Relaxed structures: ZrNiGeSi

The amount of Sb in ZrNiGeSi was varied, by putting it in place of one Si atom (4-fold site) in cells of 32 and 16 atoms. In each cell the atoms and the lattice relaxed.

Sb substituting for Si (4-fold site) in ZrNiGeSi (Pm), 12.5% Sb, relaxed in PBEsol (VASP):
32
Lattice="-6.1234 6.0444 0.004 6.1234 6.0444 -0.004 0.0035 -6.0444 -6.7984" pbc="T T T"
Si -4.138 -1.577 -6.778
Si 1.959 -1.478 -6.79
Si 1.959 1.478 -6.79
Si -4.138 1.577 -6.778
Ge -1.944 -3.049 -6.229
Ge -1.944 3.049 -6.229
Ge -2.013 0 -6.121
Ge 4.262 0 -6.13
Ni 0.032 -4.327 -5.557
Ni 0.022 -1.471 -5.553
Ni 0.022 1.471 -5.553
Ni 0.032 4.327 -5.557
Ni -3.136 1.732 -4.653
Ni 2.987 4.312 -4.657
Ni 2.957 1.514 -4.649
Ni -3.167 4.53 -4.645
Si 1.169 0 -4.093
Sb 1.187 6.044 -4.076
Si 1.113 2.871 -4.029
Si -5.011 3.174 -4.024
Ge -1.098 -1.51 -3.412
Ge -1.098 1.51 -3.412
Ge -1.142 4.475 -3.392
Ge -1.142 7.614 -3.392
Zr -3.11 3.012 -2.095
Zr 3.013 3.033 -2.099
Zr -3.109 6.044 -2.096
Zr 3.146 6.044 -2.023
Zr 0.095 0 -1.282
Zr 0.036 3.014 -1.299
Zr -0.011 6.044 -1.268
Zr 0.036 9.075 -1.299

Sb substituting for Si (4-fold site) in ZrNiGeSi (Pm), 25% Sb, relaxed in PBEsol (VASP):
16
Lattice="0 -6.2088 0 6.1553 0 0.0194 0.021 3.1044 6.7334" pbc="T T T"
Ge 4.227 -3.104 0.537
Ge 4.127 0 0.75
Ni 0.004 -4.436 1.2
Ni 0.004 -1.773 1.2
Ni 3.032 -4.443 2.141
Ni 3.032 -1.766 2.141
Sb 1.199 0 2.579
Si 1.115 -3.104 2.778
Ge 5.037 -4.539 3.422
Ge 5.037 -1.67 3.422
Zr 2.986 -3.104 4.715
Zr 3.174 0 4.659
Zr 0.106 0 5.39
Zr 6.158 -3.104 5.598
Si 2.009 -1.476 6.736
Si 2.009 1.476 6.736
